Crystal record: YRuZnSi2 (I-4m2)

YRuZnSi2 was built from YRuIrSi2 (I-4m2) by replacing Ir by Zn.

Method
We optimised the atoms and lattice with plane-wave r2SCAN in our DFT code, keeping the symmetry. For comparison we relaxed it with PBEsol (our DFT code).

Computing times, on virtual CPUs of a shared Intel Xeon server
Method | k-points | One run
r2SCAN (our DFT code) | 9×9×9 | 74 s on 1 CPU
PBEsol (our DFT code) | 9×9×9 | 55 s on 1 CPU
SCAN+rVV10 (VASP) | 9×9×9 | not given
HSE06 (our DFT code) | 7×7×7 | 2.6 min on 2 CPUs
PBEsol+DMFT (w2dynamics) | 12×12×12 | not given
One run is the wall time to compute the 5-atom cell from scratch, at fixed geometry with those k-points, plus any analysis of its bands, orbitals and charges, which differs between methods. DMFT's k-points and times are for primitive cells, which can have fewer atoms, and one run covers its bands and all the iterations of its loop.

The plasma energy is the unscreened one, from the bands' slopes on the Fermi surface, which was sampled on a fine grid of its own, and not on the k-mesh. It is not the plasmon's energy, which is shifted by transitions between bands. Among metals that have been measured, Drude fits to optical data mostly come within 10% of such values for simple and noble metals. They are up to about 40% lower for transition metals and their compounds, and lower still for strongly correlated ones. The mean over directions is a root mean square. The resistivity is only the part that phonons cause in a perfect, ordered crystal, by the Boltzmann equation with harmonic phonons and no thermal expansion. In tests, half of 74 compounds measured 1.1 to 2 times r2SCAN's value, or 1.2 to 2.1 times PBEsol's, in part from their defects. A quarter measured more, carbides often several times as much, and a few about a third less than was computed. With a mean free path under about 3 nm a real metal's resistivity begins to saturate. That is left out, and may be why PBEsol puts titanium's and vanadium's about 25% high. Vanadium's is 60% high in r2SCAN, which makes its coupling too strong. The mean over directions is the inverse of the mean conductivity, and is near a polycrystal's value.

Properties
Method | Formation energy (eV/atom) | Volume per atom (Å³) | Resistivity from phonons at 300 K (mean over directions), in μΩ cm | Drude plasma energy (mean over directions), in eV
r2SCAN | −0.660 | 16.45 | 54.6 | 3.76
PBEsol | −0.657 | 16.10 | 57.9 | 3.61

It has no band gap in r2SCAN, and the states at the Fermi level are mainly Ru d and Y d. It has none in HSE06 either. Dynamical mean-field theory (PBEsol+DMFT in w2dynamics; U = 4.7 eV and J = 0.62 eV on Ru d) describes the paramagnet at 600 K. Such results depend on U and J. The paramagnet is a Fermi liquid. It has a mass enhancement of 1.1 and no large unscreened d moment.

Stability
At 0 K, r2SCAN finds no imaginary vibration in a supercell of 320 atoms.

Structure
{"space_group": "I-4m2 (No. 119)", "abc_angstrom": [3.994, 3.994, 10.311], "angles": [90, 90, 90], "sites": [["Si", "4e", 0, 0, 0.3841], ["Y", "2a", 0, 0, 0], ["Ru", "2d", 0.5, 0, 0.25], ["Zn", "2c", 0, 0.5, 0.25]]}